Relaxed structures: KRuTeO6

One point defect at a time was put into KRuTeO6: O vacancy; K interstitial; Ru interstitial. The perfect cell has 27 atoms. Its lattice was held, and the atoms relaxed.

KRuTeO6 (P312), spin-polarized, not the ground state, relaxed in r2SCAN:
{"group": "P312", "cell": {"a": 5.191, "c": 5.983}, "sites": [["K", "1a", 0, 0, 0], ["O", "6l", 0.3796, 0.0021, 0.6801], ["Ru", "1d", "1/3", "2/3", 0.5], ["Te", "1f", "2/3", "1/3", 0.5]]}

KRuTeO6 (P312), spin-polarized, not the ground state, relaxed in PBEsol:
{"group": "P312", "cell": {"a": 5.203, "c": 5.966}, "sites": [["K", "1a", 0, 0, 0], ["O", "6l", 0.0017, 0.3817, 0.6823], ["Ru", "1d", "1/3", "2/3", 0.5], ["Te", "1f", "2/3", "1/3", 0.5]]}

A neutral O vacancy in KRuTeO6 (P312), 27-atom cell, spin-polarized, not the ground state, relaxed in r2SCAN:
26
Lattice="5.1911 0 5.9828 -2.5956 4.4956 5.9828 -2.5956 -4.4956 5.9828" pbc="T T T"
O -0.882 -1.585 3.968
O -0.98 1.733 4.162
K -0.168 -0.209 6.056
O -1.701 2.532 7.534
O 1.113 1.496 7.706
O -1.943 -0.018 7.93
O 3.27 -0.037 7.899
O -1.603 -2.765 8.097
O 0.906 -1.866 8.106
Ru 0.066 2.744 8.507
Te -2.642 1.542 8.86
Te 2.726 1.477 8.957
Ru 2.573 -1.492 9.08
Ru -2.567 -1.445 9.057
Te -0.041 -2.981 9.37
O 1.575 2.797 9.761
O -0.986 2.032 9.878
O -3.166 0.149 10.085
O 1.993 0.07 10.084
O -0.998 -1.53 10.235
O 1.725 -2.589 10.359
K -5.04 0.049 12.017
K 0.001 0.18 11.958
O -2.328 -0.203 13.724
O 1.071 -1.701 13.874
O 0.86 1.627 13.948

A neutral K interstitial in KRuTeO6 (P312), 27-atom cell, spin-polarized, not the ground state, relaxed in r2SCAN:
{"group": "R32", "cell": {"a": 8.991, "c": 17.948}, "sites": [["K", "3b", 0, 0, 0.5], ["K", "9e", 0, 0.633, 0.5], ["O", "18f", 0.0757, 0.205, 0.9389], ["O", "18f", 0.0778, 0.2126, 0.2684], ["O", "18f", 0.0867, 0.2079, 0.6114], ["Ru", "3a", 0, 0, 0], ["Ru", "6c", 0, 0, 0.325], ["Te", "9d", 0, 0.3323, 0]]}

A neutral K interstitial in KRuTeO6 (P312), 27-atom cell, spin-polarized, not the ground state, relaxed in PBEsol:
{"group": "R32", "cell": {"a": 9.012, "c": 17.898}, "sites": [["K", "3a", 0, 0, 0], ["K", "9d", 0, 0.631, 0], ["O", "18f", 0.0752, 0.2035, 0.4383], ["O", "18f", 0.0777, 0.2104, 0.7679], ["O", "18f", 0.0864, 0.2057, 0.111], ["Ru", "3b", 0, 0, 0.5], ["Ru", "6c", 0, 0, 0.175], ["Te", "9e", 0, 0.3323, 0.5]]}

A neutral Ru interstitial in KRuTeO6 (P312), 27-atom cell, spin-polarized, not the ground state, relaxed in r2SCAN:
{"group": "R32", "cell": {"a": 8.991, "c": 17.948}, "sites": [["K", "3b", 0, 0, 0.5], ["K", "6c", 0, 0, 0.1766], ["O", "18f", 0.079, 0.5391, 0.9374], ["O", "18f", 0.0888, 0.545, 0.2769], ["O", "18f", 0.1056, 0.8791, 0.9416], ["Ru", "3a", 0, 0, 0], ["Ru", "9d", 0, 0.335, 0], ["Te", "9d", 0, 0.6588, 0]]}

A neutral Ru interstitial in KRuTeO6 (P312), 27-atom cell, spin-polarized, not the ground state, relaxed in PBEsol:
{"group": "R32", "cell": {"a": 9.012, "c": 17.898}, "sites": [["K", "3b", 0, 0, 0.5], ["K", "6c", 0, 0, 0.1777], ["O", "18f", 0.0794, 0.5334, 0.9371], ["O", "18f", 0.0885, 0.5435, 0.2763], ["O", "18f", 0.1061, 0.8829, 0.9414], ["Ru", "3a", 0, 0, 0], ["Ru", "9d", 0, 0.331, 0], ["Te", "9d", 0, 0.6555, 0]]}
